Relaxed structures: Mg2Zn3Te5

Films of Mg2Zn3Te5 with (100) faces were cut to different thicknesses. Each has the bulk's composition, and bare surfaces. Indices refer to the conventional cell of the ordered crystal (Imm2). On the cubic axes of the simpler crystal in which Mg and Zn aren't told apart, (100) is of the type {110}. The in-plane lattice was held at the bulk's, and all atoms relaxed.

Mg2Zn3Te5 (Imm2), relaxed in PBEsol (VASP):
{"group": "Imm2", "cell": {"a": 4.377, "b": 21.959, "c": 6.256}, "sites": [["Mg", "4d", 0, 0.3975, 0.4995], ["Te", "2b", 0, 0.5, 0.2395], ["Te", "4d", 0, 0.1, 0.2698], ["Te", "4d", 0, 0.2949, 0.2364], ["Zn", "2a", 0, 0, 0.5027], ["Zn", "4d", 0, 0.2008, 0.4981]]}

The (100) surface of Mg2Zn3Te5 (Imm2), 4.4 Å film, relaxed in PBEsol (VASP):
20
Lattice="6.2557 0 0 0 21.959 0 0 0 15.1911" pbc="T T F"
Te 1.386 0 6.022
Te 1.397 4.574 6.238
Te 1.397 17.385 6.238
Te 1.195 8.841 6.434
Te 1.195 13.118 6.434
Mg 0.293 2.237 7.171
Mg 0.293 19.722 7.171
Zn 0.237 6.609 7.339
Zn 0.237 15.35 7.339
Zn 0.187 10.979 7.502
Zn 3.315 0 7.689
Zn 3.365 4.37 7.852
Zn 3.365 17.589 7.852
Mg 3.421 8.742 8.02
Mg 3.421 13.217 8.02
Te 4.323 2.139 8.757
Te 4.323 19.82 8.757
Te 4.525 6.406 8.954
Te 4.525 15.553 8.954
Te 4.514 10.979 9.169

The (100) surface of Mg2Zn3Te5 (Imm2), 6.6 Å film, relaxed in PBEsol (VASP):
30
Lattice="6.2557 0 0 0 21.959 0 0 0 17.3821" pbc="T T F"
Te 1.636 0 6.332
Te 1.439 8.818 6.275
Te 1.439 13.141 6.275
Te 1.631 4.56 6.371
Te 1.631 17.399 6.371
Mg 0.227 2.271 6.898
Mg 0.227 19.688 6.898
Zn 0.277 6.655 7.027
Zn 0.258 10.979 7.01
Zn 0.277 15.304 7.027
Zn 2.802 0 8.691
Te 4.381 2.188 8.691
Zn 2.872 4.396 8.691
Te 4.545 6.506 8.691
Mg 2.855 8.749 8.691
Te 4.542 10.979 8.691
Mg 2.855 13.21 8.691
Te 4.545 15.453 8.691
Zn 2.872 17.563 8.691
Te 4.381 19.771 8.691
Zn 0.277 6.655 10.355
Zn 0.258 10.979 10.372
Zn 0.277 15.304 10.355
Mg 0.227 2.271 10.484
Mg 0.227 19.688 10.484
Te 1.636 0 11.05
Te 1.631 4.56 11.011
Te 1.631 17.399 11.011
Te 1.439 8.818 11.107
Te 1.439 13.141 11.107

The (100) surface of Mg2Zn3Te5 (Imm2), 8.8 Å film, relaxed in PBEsol (VASP):
40
Lattice="6.2557 0 0 0 21.959 0 0 0 19.5732" pbc="T T F"
Te 1.679 0 6.213
Te 1.363 8.834 6.248
Te 1.363 13.125 6.248
Te 1.645 4.586 6.328
Te 1.645 17.373 6.328
Mg 0.399 2.259 7.068
Zn 0.322 6.647 7.133
Zn 0.322 15.312 7.133
Mg 0.399 19.7 7.068
Zn 0.251 10.979 7.154
Zn 2.978 0 8.463
Mg 2.927 8.753 8.526
Mg 2.927 13.206 8.526
Zn 2.991 4.415 8.552
Zn 2.991 17.544 8.552
Te 4.455 2.199 8.718
Te 4.455 19.76 8.718
Te 4.609 6.516 8.806
Te 4.609 15.443 8.806
Te 4.589 10.979 8.884
Te 1.461 0 10.689
Te 1.481 4.464 10.767
Te 1.481 17.495 10.767
Te 1.327 8.78 10.856
Te 1.327 13.179 10.856
Mg 6.055 2.226 11.047
Zn 6.118 6.565 11.021
Zn 6.118 15.394 11.021
Mg 6.055 19.733 11.047
Zn 6.106 10.979 11.11
Zn 3.379 0 12.42
Zn 3.45 4.332 12.44
Zn 3.45 17.627 12.44
Mg 3.527 8.721 12.505
Mg 3.527 13.238 12.505
Te 4.773 6.393 13.245
Te 4.773 15.566 13.245
Te 4.49 2.145 13.325
Te 4.49 19.814 13.325
Te 4.807 10.979 13.36
